Relaxed structures: Pb4CdSTe4

One point defect at a time was put into Pb4CdSTe4: Pb vacancy (next to 3 S and 3 Te); Cd interstitial. The perfect cell has 30 atoms. Its lattice was held, and the atoms relaxed.

Pb4CdSTe4 (P-1), relaxed in r2SCAN:
{"group": "P-1", "cell": {"a": 4.478, "b": 4.479, "c": 18.43, "alpha": 83.03, "beta": 90.0, "gamma": 60.01}, "sites": [["Cd", "1a", 0, 0, 0], ["Pb", "2i", 0.1962, 0.6092, 0.5871], ["Pb", "2i", 0.3997, 0.2005, 0.1992], ["S", "1f", 0.5, 0, 0.5], ["Te", "2i", 0.1016, 0.796, 0.3057], ["Te", "2i", 0.3038, 0.3946, 0.9092]]}

Pb4CdSTe4 (started in P-1), relaxed in PBEsol (doubtful: it relaxed to a cell whose proportions differ from the given one's by over 8%):
{"group": "C2/m", "cell": {"a": 7.655, "b": 4.42, "c": 18.146, "beta": 98.08}, "sites": [["Cd", "2a", 0, 0, 0], ["Pb", "4i", 0.1004, 0.5, 0.8009], ["Pb", "4i", 0.1962, 0, 0.5866], ["S", "2d", 0, 0.5, 0.5], ["Te", "4i", 0.1017, 0, 0.3056], ["Te", "4i", 0.1962, 0.5, 0.0902]]}

A neutral Pb vacancy (next to 3 S and 3 Te) in Pb4CdSTe4 (P-1), 30-atom cell, relaxed in r2SCAN:
29
Lattice="6.7191 -3.8793 0.0008 -6.7181 -3.8774 -0.0004 -0.0019 2.5865 -18.2483" pbc="T T T"
Te -2.231 -3.903 -16.624
Te 2.238 -3.849 -16.632
Te -0.012 -0.025 -16.624
Pb -4.48 -2.577 -14.598
Pb 0 -2.577 -14.58
Pb 4.477 -2.578 -14.58
Te 2.238 -1.275 -12.837
Te 0.009 -5.177 -12.672
Te -2.251 -1.298 -12.672
Pb -2.271 -3.893 -10.615
Pb 2.239 -3.835 -10.612
Pb 0.03 -0.015 -10.615
S -0.19 -2.7 -9.167
S 4.668 -2.701 -9.167
S -4.48 -2.357 -9.176
Pb -0.004 -5.178 -7.562
Pb -2.237 -1.299 -7.562
Te -2.218 -3.864 -5.484
Te 2.24 -3.905 -5.492
Te -0.022 0.015 -5.484
Pb -4.479 -2.554 -3.701
Pb -0.032 -2.611 -3.699
Pb 4.511 -2.612 -3.698
Te -0.002 -5.165 -1.66
Te -2.236 -1.286 -1.66
Te 2.24 -1.285 -1.601
Cd -2.24 -3.881 -0.007
Cd 2.24 -3.872 -0.016
Cd 0.002 -0.003 -0.006

A neutral Pb vacancy (next to 3 S and 3 Te) in Pb4CdSTe4 (P-1), 30-atom cell, relaxed in PBEsol (doubtful: it relaxed to a cell whose proportions differ from the given one's by over 8%):
29
Lattice="6.6297 -3.8276 -0.0001 -6.6298 -3.8278 0.0001 0.0003 2.5517 -17.9657" pbc="T T T"
Te -2.197 -3.85 -16.377
Te 2.21 -3.8 -16.382
Te -0.013 -0.022 -16.376
Pb -0.01 -2.553 -14.352
Pb 4.43 -2.553 -14.352
Pb -4.42 -2.534 -14.389
Te 2.21 -1.254 -12.614
Te 0.016 -5.112 -12.474
Te -2.226 -1.284 -12.474
Pb -2.257 -3.855 -10.442
Pb 2.21 -3.764 -10.442
Pb 0.047 -0.028 -10.442
S -0.153 -2.645 -9.023
S 4.573 -2.645 -9.023
S -4.42 -2.364 -9.031
Pb -0.002 -5.111 -7.439
Pb -2.208 -1.284 -7.439
Te -2.198 -3.821 -5.421
Te 2.21 -3.84 -5.428
Te -0.013 0.008 -5.42
Pb -0.036 -2.577 -3.633
Pb 4.455 -2.576 -3.633
Pb -4.42 -2.516 -3.638
Te 0.001 -5.097 -1.621
Te -2.211 -1.269 -1.621
Te 2.209 -1.273 -1.591
Cd -2.217 -3.835 -0.009
Cd 2.21 -3.815 -0.018
Cd 0.006 -0.007 -0.008

A neutral Cd interstitial in Pb4CdSTe4 (P-1), 30-atom cell, relaxed in r2SCAN:
31
Lattice="6.7191 -3.8793 0.0008 -6.7181 -3.8774 -0.0004 -0.0019 2.5865 -18.2483" pbc="T T T"
Cd -6.655 -1.326 -18.077
Cd -2.305 -1.327 -18.076
Cd 2.239 -1.235 -18.067
Te -2.235 -3.851 -16.519
Te 2.239 -3.843 -16.525
Te -0.008 0.026 -16.521
Pb -4.481 -2.599 -14.596
Pb 0.001 -2.58 -14.596
Pb 4.476 -2.579 -14.595
Te -0.004 -5.145 -12.687
Te -2.238 -1.268 -12.689
Te 2.239 -1.284 -12.663
Pb -2.219 -3.864 -10.81
Pb 2.239 -3.897 -10.807
Pb -0.023 0.013 -10.81
S -4.481 -2.617 -9.215
S 0.021 -2.541 -9.222
S 4.458 -2.543 -9.221
Pb 2.239 -1.288 -7.903
Pb 0.002 -5.169 -7.651
Pb -2.243 -1.291 -7.651
Te 2.24 -3.933 -5.689
Te -2.178 -3.842 -5.719
Te -0.062 0.037 -5.723
Cd 2.237 -1.266 -4.581
Pb -4.477 -2.226 -3.455
Pb -0.287 -2.787 -3.443
Pb 4.769 -2.786 -3.444
Te 2.242 -1.38 -1.657
Te 0 -5.228 -1.542
Te -2.236 -1.347 -1.542

A neutral Cd interstitial in Pb4CdSTe4 (P-1), 30-atom cell, relaxed in PBEsol (doubtful: it relaxed to a cell whose proportions differ from the given one's by over 8%):
31
Lattice="6.6297 -3.8276 -0.0001 -6.6298 -3.8278 0.0001 0.0003 2.5517 -17.9657" pbc="T T T"
Cd -6.565 -1.315 -17.791
Cd -2.274 -1.315 -17.791
Cd 2.21 -1.225 -17.782
Te -2.195 -3.838 -16.289
Te 2.21 -3.794 -16.283
Te -0.014 -0.011 -16.289
Pb -4.42 -2.569 -14.375
Pb 0.006 -2.544 -14.359
Pb 4.415 -2.544 -14.359
Te 0.003 -5.106 -12.505
Te -2.213 -1.278 -12.505
Te 2.21 -1.273 -12.482
Pb -2.176 -3.814 -10.626
Pb 2.21 -3.841 -10.625
Pb -0.034 0.014 -10.626
S -4.42 -2.555 -9.1
S 0.024 -2.54 -9.084
S 4.396 -2.54 -9.085
Pb 2.21 -1.238 -7.751
Pb -0.005 -5.102 -7.571
Pb -2.205 -1.274 -7.571
Te 2.21 -3.859 -5.631
Te -2.161 -3.795 -5.636
Te -0.049 0.033 -5.636
Cd 2.21 -1.255 -4.465
Pb -0.294 -2.74 -3.393
Pb 4.714 -2.74 -3.393
Pb -4.42 -2.184 -3.42
Te 2.21 -1.331 -1.591
Te 0.002 -5.13 -1.477
Te -2.212 -1.302 -1.477
